Relaxed structures: ScIn

In ScIn, one Sc atom in 16 was replaced by Zr or Hf. All runs used one cell of 32 atoms, in which the atoms and the lattice relaxed.

ScIn (P4/mmm), relaxed in r2SCAN:
{"group": "P4/mmm", "cell": {"a": 3.231, "c": 4.264}, "sites": [["In", "1d", 0.5, 0.5, 0.5], ["Sc", "1a", 0, 0, 0]]}

ScIn (P4/mmm), relaxed in PBEsol:
{"group": "P4/mmm", "cell": {"a": 3.204, "c": 4.203}, "sites": [["In", "1d", 0.5, 0.5, 0.5], ["Sc", "1a", 0, 0, 0]]}

ScIn (P4/mmm), relaxed in r2SCAN+rVV10:
{"group": "P4/mmm", "cell": {"a": 3.215, "c": 4.254}, "sites": [["In", "1d", 0.5, 0.5, 0.5], ["Sc", "1a", 0, 0, 0]]}

ScIn (P4/mmm), relaxed in HSE06:
{"group": "P4/mmm", "cell": {"a": 3.235, "c": 4.27}, "sites": [["In", "1d", 0.5, 0.5, 0.5], ["Sc", "1a", 0, 0, 0]]}

Zr substituting for Sc in ScIn (P4/mmm), 1 in 16, relaxed in r2SCAN:
{"group": "I4/mmm", "cell": {"a": 9.105, "c": 17.156}, "sites": [["In", "16n", 0, 0.2499, 0.3751], ["In", "16n", 0, 0.2509, 0.1253], ["Sc", "2b", 0, 0, 0.5], ["Sc", "4c", 0, 0.5, 0], ["Sc", "4d", 0, 0.5, 0.25], ["Sc", "4e", 0, 0, 0.2489], ["Sc", "8f", 0.25, 0.25, 0.25], ["Sc", "8h", 0.2482, 0.2482, 0], ["Zr", "2a", 0, 0, 0]]}

Zr substituting for Sc in ScIn (P4/mmm), 1 in 16, relaxed in PBEsol:
{"group": "I4/mmm", "cell": {"a": 9.024, "c": 16.923}, "sites": [["In", "16n", 0, 0.25, 0.3751], ["In", "16n", 0, 0.2508, 0.1252], ["Sc", "2b", 0, 0, 0.5], ["Sc", "4c", 0, 0.5, 0], ["Sc", "4d", 0, 0.5, 0.25], ["Sc", "4e", 0, 0, 0.2491], ["Sc", "8f", 0.25, 0.25, 0.25], ["Sc", "8h", 0.2484, 0.2484, 0], ["Zr", "2a", 0, 0, 0]]}

Zr substituting for Sc in ScIn (P4/mmm), 1 in 16, relaxed in r2SCAN+rVV10:
{"group": "I4/mmm", "cell": {"a": 9.06, "c": 17.109}, "sites": [["In", "16n", 0, 0.2499, 0.3751], ["In", "16n", 0, 0.251, 0.1252], ["Sc", "2b", 0, 0, 0.5], ["Sc", "4c", 0, 0.5, 0], ["Sc", "4d", 0, 0.5, 0.25], ["Sc", "4e", 0, 0, 0.2488], ["Sc", "8f", 0.25, 0.25, 0.25], ["Sc", "8h", 0.2483, 0.2483, 0], ["Zr", "2a", 0, 0, 0]]}

Zr substituting for Sc in ScIn (P4/mmm), 1 in 16, relaxed in HSE06:
{"group": "I4/mmm", "cell": {"a": 9.102, "c": 17.216}, "sites": [["In", "16n", 0, 0.2499, 0.3751], ["In", "16n", 0, 0.2509, 0.1253], ["Sc", "2b", 0, 0, 0.5], ["Sc", "4c", 0, 0.5, 0], ["Sc", "4d", 0, 0.5, 0.25], ["Sc", "4e", 0, 0, 0.2492], ["Sc", "8f", 0.25, 0.25, 0.25], ["Sc", "8h", 0.2476, 0.2476, 0], ["Zr", "2a", 0, 0, 0]]}

Hf substituting for Sc in ScIn (P4/mmm), 1 in 16, relaxed in r2SCAN:
{"group": "I4/mmm", "cell": {"a": 9.103, "c": 17.13}, "sites": [["Hf", "2a", 0, 0, 0], ["In", "16n", 0, 0.2496, 0.125], ["In", "16n", 0, 0.2501, 0.3753], ["Sc", "2b", 0, 0, 0.5], ["Sc", "4c", 0, 0.5, 0], ["Sc", "4d", 0, 0.5, 0.25], ["Sc", "4e", 0, 0, 0.25], ["Sc", "8f", 0.25, 0.25, 0.25], ["Sc", "8h", 0.2475, 0.2475, 0]]}

Hf substituting for Sc in ScIn (P4/mmm), 1 in 16, relaxed in PBEsol:
{"group": "I4/mmm", "cell": {"a": 9.022, "c": 16.906}, "sites": [["Hf", "2a", 0, 0, 0], ["In", "16n", 0, 0.2497, 0.1251], ["In", "16n", 0, 0.2501, 0.3753], ["Sc", "2b", 0, 0, 0.5], ["Sc", "4c", 0, 0.5, 0], ["Sc", "4d", 0, 0.5, 0.25], ["Sc", "4e", 0, 0, 0.2501], ["Sc", "8f", 0.25, 0.25, 0.25], ["Sc", "8h", 0.2477, 0.2477, 0]]}

Hf substituting for Sc in ScIn (P4/mmm), 1 in 16, relaxed in r2SCAN+rVV10:
{"group": "I4/mmm", "cell": {"a": 9.058, "c": 17.084}, "sites": [["Hf", "2a", 0, 0, 0], ["In", "16n", 0, 0.2497, 0.125], ["In", "16n", 0, 0.25, 0.3753], ["Sc", "2b", 0, 0, 0.5], ["Sc", "4c", 0, 0.5, 0], ["Sc", "4d", 0, 0.5, 0.25], ["Sc", "4e", 0, 0, 0.2499], ["Sc", "8f", 0.25, 0.25, 0.25], ["Sc", "8h", 0.2477, 0.2477, 0]]}

Hf substituting for Sc in ScIn (P4/mmm), 1 in 16, relaxed in HSE06:
{"group": "I4/mmm", "cell": {"a": 9.105, "c": 17.187}, "sites": [["Hf", "2a", 0, 0, 0], ["In", "16n", 0, 0.2499, 0.1251], ["In", "16n", 0, 0.25, 0.3753], ["Sc", "2b", 0, 0, 0.5], ["Sc", "4c", 0, 0.5, 0], ["Sc", "4d", 0, 0.5, 0.25], ["Sc", "4e", 0, 0, 0.2502], ["Sc", "8f", 0.25, 0.25, 0.25], ["Sc", "8h", 0.2475, 0.2475, 0]]}
